Relaxed structures: Hf3TaSe8

In Hf3TaSe8, every Hf atom was replaced by Ti, Zr or Mo. Each began in the structure of Hf3TaSe8, and the atoms and the lattice relaxed within its symmetry.

Hf3TaSe8 (P-3m1), relaxed in rev-vdW-DF2 (Quantum ESPRESSO):
{"group": "P-3m1", "cell": {"a": 3.672, "c": 24.756}, "sites": [["Hf", "1b", 0, 0, 0.5], ["Hf", "2c", 0, 0, 0.2485], ["Se", "2d", "1/3", "2/3", 0.0635], ["Se", "2d", "1/3", "2/3", 0.3133], ["Se", "2d", "1/3", "2/3", 0.5649], ["Se", "2d", "1/3", "2/3", 0.8165], ["Ta", "1a", 0, 0, 0]]}

Ti3TaSe8 (P-3m1), relaxed in r2SCAN+rVV10 (VASP):
{"group": "P-3m1", "cell": {"a": 3.528, "c": 24.6}, "sites": [["Se", "2d", "1/3", "2/3", 0.0659], ["Se", "2d", "1/3", "2/3", 0.3137], ["Se", "2d", "1/3", "2/3", 0.5623], ["Se", "2d", "1/3", "2/3", 0.8109], ["Ta", "1a", 0, 0, 0], ["Ti", "1b", 0, 0, 0.5], ["Ti", "2c", 0, 0, 0.2517]]}

Ti3TaSe8 (P-3m1), relaxed in rev-vdW-DF2 (Quantum ESPRESSO):
{"group": "P-3m1", "cell": {"a": 3.509, "c": 24.423}, "sites": [["Se", "2d", "1/3", "2/3", 0.0674], ["Se", "2d", "1/3", "2/3", 0.3152], ["Se", "2d", "1/3", "2/3", 0.5635], ["Se", "2d", "1/3", "2/3", 0.8118], ["Ta", "1a", 0, 0, 0], ["Ti", "1b", 0, 0, 0.5], ["Ti", "2c", 0, 0, 0.252]]}

Zr3TaSe8 (P-3m1), relaxed in r2SCAN+rVV10 (VASP):
{"group": "P-3m1", "cell": {"a": 3.719, "c": 24.803}, "sites": [["Se", "2d", "1/3", "2/3", 0.0619], ["Se", "2d", "1/3", "2/3", 0.3128], ["Se", "2d", "1/3", "2/3", 0.5646], ["Se", "2d", "1/3", "2/3", 0.8164], ["Ta", "1a", 0, 0, 0], ["Zr", "1b", 0, 0, 0.5], ["Zr", "2c", 0, 0, 0.2484]]}

Zr3TaSe8 (P-3m1), relaxed in rev-vdW-DF2 (Quantum ESPRESSO):
{"group": "P-3m1", "cell": {"a": 3.694, "c": 24.695}, "sites": [["Se", "2d", "1/3", "2/3", 0.0633], ["Se", "2d", "1/3", "2/3", 0.3141], ["Se", "2d", "1/3", "2/3", 0.5658], ["Se", "2d", "1/3", "2/3", 0.8175], ["Ta", "1a", 0, 0, 0], ["Zr", "1b", 0, 0, 0.5], ["Zr", "2c", 0, 0, 0.2485]]}

Mo3TaSe8 (P-3m1), unstable to distortion according to a learned potential, relaxed in rev-vdW-DF2 (Quantum ESPRESSO):
{"group": "P-3m1", "cell": {"a": 3.342, "c": 25.671}, "sites": [["Mo", "1b", 0, 0, 0.5], ["Mo", "2c", 0, 0, 0.2502], ["Se", "2d", "1/3", "2/3", 0.067], ["Se", "2d", "1/3", "2/3", 0.3158], ["Se", "2d", "1/3", "2/3", 0.5657], ["Se", "2d", "1/3", "2/3", 0.8154], ["Ta", "1a", 0, 0, 0]]}

Ti3TaSe8 (P-3m1), held on the lattice of Hf3TaSe8, relaxed in r2SCAN+rVV10 (VASP):
{"group": "P-3m1", "cell": {"a": 3.689, "c": 24.876}, "sites": [["Se", "2d", "1/3", "2/3", 0.0625], ["Se", "2d", "1/3", "2/3", 0.3106], ["Se", "2d", "1/3", "2/3", 0.5591], ["Se", "2d", "1/3", "2/3", 0.8077], ["Ta", "1a", 0, 0, 0], ["Ti", "1b", 0, 0, 0.5], ["Ti", "2c", 0, 0, 0.2518]]}

Ti3TaSe8 (P-3m1), held on the lattice of Hf3TaSe8, relaxed in rev-vdW-DF2 (Quantum ESPRESSO):
{"group": "P-3m1", "cell": {"a": 3.672, "c": 24.756}, "sites": [["Se", "2d", "1/3", "2/3", 0.0638], ["Se", "2d", "1/3", "2/3", 0.3119], ["Se", "2d", "1/3", "2/3", 0.5603], ["Se", "2d", "1/3", "2/3", 0.8087], ["Ta", "1a", 0, 0, 0], ["Ti", "1b", 0, 0, 0.5], ["Ti", "2c", 0, 0, 0.2519]]}
